Relaxed structures: LuF3

Films of LuF3 with (10-10) faces were cut to different thicknesses. Each has the bulk's composition, and bare surfaces. The in-plane lattice was held at the bulk's, and all atoms relaxed.

LuF3 (P-3m1), relaxed in PBE (VASP):
{"group": "P-3m1", "cell": {"a": 3.873, "c": 4.252}, "sites": [["F", "1a", 0, 0, 0], ["F", "2d", "1/3", "2/3", 0.6065], ["Lu", "1b", 0, 0, 0.5]]}

The (10-10) surface of LuF3 (P-3m1), 6.7 Å film, relaxed in PBE (VASP):
8
Lattice="3.8726 0 0 0 4.2516 0 0 0 18.5904" pbc="T T F"
F 0 2.253 6.615
F 1.936 4.246 7.252
Lu 1.936 2.102 7.62
F 0 1.428 8.945
F 1.936 2.823 9.645
Lu 0 2.149 10.971
F 0 0.005 11.338
F 1.936 1.999 11.976

The (10-10) surface of LuF3 (P-3m1), 10.1 Å film, relaxed in PBE (VASP):
12
Lattice="3.8726 0 0 0 4.2516 0 0 0 21.9446" pbc="T T F"
F 0 2.207 6.507
F 1.936 4.196 7.394
Lu 1.936 2.067 7.616
F 0 1.575 8.813
F 1.936 2.606 9.824
F 0 0 10.972
Lu 0 2.126 10.972
F 1.936 1.646 12.12
F 0 2.677 13.131
Lu 1.936 2.184 14.329
F 1.936 0.056 14.551
F 0 2.044 15.438

The (10-10) surface of LuF3 (P-3m1), 13.4 Å film, relaxed in PBE (VASP):
16
Lattice="3.8726 0 0 0 4.2516 0 0 0 25.2989" pbc="T T F"
F 0 2.293 6.577
F 1.936 0.03 7.281
Lu 1.936 2.142 7.612
F 0 1.516 8.896
F 1.936 2.834 9.683
Lu 0 2.223 10.957
F 0 0.073 11.215
F 1.936 1.933 11.959
F 0 2.319 13.34
F 1.936 4.179 14.084
Lu 1.936 2.029 14.341
F 0 1.417 15.616
F 1.936 2.735 16.403
Lu 0 2.109 17.687
F 0 4.221 18.018
F 1.936 1.959 18.722
